Crystal record: V2Cu3Pd3 (Fmmm)

V2Cu3Pd3 was modelled from VPd3 (Pm-3m) by replacing 50% of the Pd by Au in an ordered pattern, then replacing Au by Cu.

The DFT code relaxed the cell in r2SCAN, with the DFT code's soft PAW datasets, plane waves to 500 eV, Gaussian smearing of 0.1 eV. A copy was also relaxed with the hybrid HSE06, PBEsol and the machine-learned potential MACE-MPA-0.

Computing times, on virtual CPUs of a shared AMD EPYC server
Method | k-points | One run
r2SCAN | 9×9×9 | 2 min on 2 CPUs
PBEsol | 9×9×9 | 2 min on 1 CPU
r2SCAN+rVV10 | 9×9×9 | 98 s on 2 CPUs
HSE06 | 7×7×7 | 91 s on 12 CPUs
MACE-MPA-0 | n/a | under 1 s on 1 CPU
PBEsol+DMFT (w2dynamics) | 8×8×8 | not given
One run is the wall time to compute the 8-atom cell from scratch, at fixed geometry with those k-points, plus any analysis of its bands, orbitals and charges, which differs between methods. DMFT's k-points and times are for primitive cells, which can have fewer atoms, and one run covers its bands and all the iterations of its loop.

HSE06 tends to make a metal's bands too wide and its moments too large, so a GGA is often nearer to measurement. The density of states is a broadened average over interpolated bands, and can be 20% or more from the value at the Fermi level itself. Bulk V2Cu3Pd3 was computed with parallel spins. At its relaxed geometry under PBEsol, the lower of two antiparallel starts ends within 15 meV per magnetic atom, so the true order is left open.

The crystal is orthorhombic (Fmmm). Its primitive cell in POSCAR format:
V2Cu3Pd3
1.0
3.6359 0 3.8724
0 3.8962 3.8724
-3.6359 0 3.8724
V Cu Pd
2 3 3
Direct
0 0 0
0.5 0 0.5
0 0.5 0
0.5 0.5 0.5
0 0.5 0.5
0.5 0 0
0 0 0.5
0.5 0.5 0

Property | r2SCAN | HSE06 | PBEsol | MACE-MPA-0
Formation energy (eV/atom) | −0.074 | −0.296 | 0.000 | −0.015
Spin moment per atom (μB) | 0.66 | 0.69 | 0.65 | n/a
Volume per atom (Å³) | 13.71 | 14.29 | 13.31 | 13.91
Bulk modulus (GPa) | 156 | 129 | 180 | 152
Density of states at E_F (states/eV per atom) | 0.67 | 0.22 | 1.09 | n/a
Shear modulus (GPa) | 49 | 52 | 63 | 66
Debye temperature from elasticity (K) | 323 | 333 | 364 | 373
Highest phonon at Γ (cm⁻¹) | n/a | n/a | 262 | 233

It has no band gap in r2SCAN. It has none in HSE06 either. Dynamical mean-field theory (PBEsol+DMFT in w2dynamics; U = 5.1 eV and J = 0.7 eV on Pd d; U = 4.9 eV and J = 0.64 eV on V d) describes the paramagnet at 600 K. Such results depend on U and J. The paramagnet is a bad metal, in which d electrons of V scatter too strongly to form quasiparticles, so it has no mass enhancement. It has unscreened d moments of up to 2.7 μB.

At 0 K, PBEsol finds no imaginary vibration at the zone centre.